In6SiS (P-6m2)

This crystal was derived from In6CS (P-6m2; itself made from Li3P by substitution) by replacing C by Si.

PBE: plane-wave DFT (GPAW), gave the structure
MACE-MPA-0: machine-learned potential, relaxed for itself

Computing times, on virtual CPUs of a shared server
Method | k-points | One run
PBE (GPAW) | 10×10×4 | 2.6 min on 4 CPUs
MACE-MPA-0 | n/a | under 1 s on 1 CPU
One run is the wall time to compute the 8-atom cell from scratch, at fixed geometry with those k-points, plus any analysis of its bands, orbitals and charges, which differs between methods.

A machine-learned potential finds that this structure, once disturbed, distorts and gains at least 89 meV per atom. The density of states is a broadened average over interpolated bands, and can be 20% or more from the value at the Fermi level itself. The formation energy's elemental references include the S8 molecule.

data_In6SiS
_symmetry_space_group_name_H-M 'P-6m2'
_symmetry_Int_Tables_number 187
_cell_length_a 4.842
_cell_length_b 4.842
_cell_length_c 12.15
_cell_angle_alpha 90
_cell_angle_beta 90
_cell_angle_gamma 120
loop_
_atom_site_label
_atom_site_fract_x
_atom_site_fract_y
_atom_site_fract_z
Si1 0.6667 0.3333 0
S1 0 0 0.5
In1 0.3333 0.6667 0
In2 0.3333 0.6667 0.5
In3 0.6667 0.3333 0.223
In4 0 0 0.2796

Formation energy (eV/atom): PBE gives 0.116, MACE-MPA-0 gives 0.115
Volume per atom (Å³): PBE gives 30.84, MACE-MPA-0 gives 30.34
Density of states at E_F (states/eV per atom): PBE gives 0.42

It has no band gap in PBE, and the states at the Fermi level are mainly In p and In s.

At 0 K, MACE-MPA-0 finds it unstable, with imaginary vibration at the zone centre (down to 55i cm⁻¹). In PBE it is unstable against its elements.